Computed properties of CaBiSbO4 (C2/m)

This crystal was built from CaBi2O4 (C2/m) by making a 2 + 2 superlattice of Bi and Sb (001) planes (on the ordered crystal's own axes).

How was it computed?
Structure relaxed by PBEsol in the program VASP. Also run on that structure: the hybrid HSE06 (VASP) and r2SCAN (VASP).

Computing times, on virtual CPUs of a shared Intel Xeon server
Method | k-points | One run
PBEsol (VASP) | 7×7×7 | 4.7 min on 4 CPUs
r2SCAN (VASP) | 7×7×7 | 7.5 min on 6 CPUs
HSE06 (VASP) | 4×4×4 | 44 min on 16 CPUs
One run is the wall time to compute the 14-atom cell from scratch, at fixed geometry with those k-points, plus any analysis of its bands, orbitals and charges, which differs between methods.

Spin-orbit coupling is left out of the properties listed below, though the crystal holds Bi and Sb. Optical values are for the mean permittivity over polarisations, from direct transitions, broadened by 0.1 eV or more, and lack excitons, local fields and phonons. They have a k-mesh of their own (10×10×10), which can leave them a few per cent off. For HSE06 they come from the transitions of PBEsol, all moved by the difference between the direct gaps, which can jump by a few tenths of an eV where that gap changes its k-point or its bands. The onset of absorption is not the band gap. In tests on known crystals, it was typically 23% too low in PBEsol and 8% too low in r2SCAN, but 9% too high with the hybrid HSE06. In tests on transparent crystals, the index at 589 nm was typically 11% too high in PBEsol and 6% too high in r2SCAN, and 3 or 4% off with the hybrid HSE06.

Where are the atoms?
The crystal is monoclinic (C2/m). Its primitive cell in fractional coordinates:
a, b, c = 3.498, 5.811, 12.03 Å; α, β, γ = 90.87°, 81.64°, 107.52°
O 0.9808 0.7946 0.8329
O 0.4672 0.2712 0.3368
O 0.5328 0.7288 0.6632
O 0.0192 0.2054 0.1671
O 0.6556 0.2867 0.9756
O 0.1487 0.7849 0.4875
O 0.8513 0.2151 0.5125
O 0.3444 0.7133 0.0244
Ca 0 0 0
Ca 0.5 0.5 0.5
Sb 0.1514 0.9404 0.6375
Sb 0.8486 0.0596 0.3625
Bi 0.6541 0.4472 0.139
Bi 0.3459 0.5528 0.861

What does the calculation predict?
Property | Method and value
Band gap (eV) | PBEsol gives 1.84, HSE06 gives 2.92, r2SCAN gives 2.24
Formation energy (eV/atom) | PBEsol gives −1.840
Volume per atom (Å³) | PBEsol gives 16.47
Onset of strong absorption (10 per μm), in eV | PBEsol gives 3.25, HSE06 gives 4.19, r2SCAN gives 3.65
Reflectance at 589 nm (%) | PBEsol gives 19.6, HSE06 gives 15.6, r2SCAN gives 16.2
Refractive index at 589 nm | PBEsol gives 2.59, HSE06 gives 2.31, r2SCAN gives 2.35

In PBEsol the gap is indirect; the valence edge is mainly O p.